Relaxed structures: Co2NCl

In Co2NCl, every Co atom was replaced by Mn, Ni, Cu or Zn. Each began in the structure of Co2NCl, and the atoms and the lattice relaxed within its symmetry.

Mn2NCl (P3m1), held on the lattice of Co2NCl, spin-polarized, relaxed in PBEsol (VASP):
{"group": "P3m1", "cell": {"a": 3.115, "c": 5.838}, "sites": [["Cl", "1b", "1/3", "2/3", 0.8256], ["Mn", "1a", 0, 0, 0.0979], ["Mn", "1b", "1/3", "2/3", 0.4276], ["N", "1a", 0, 0, 0.4094]]}
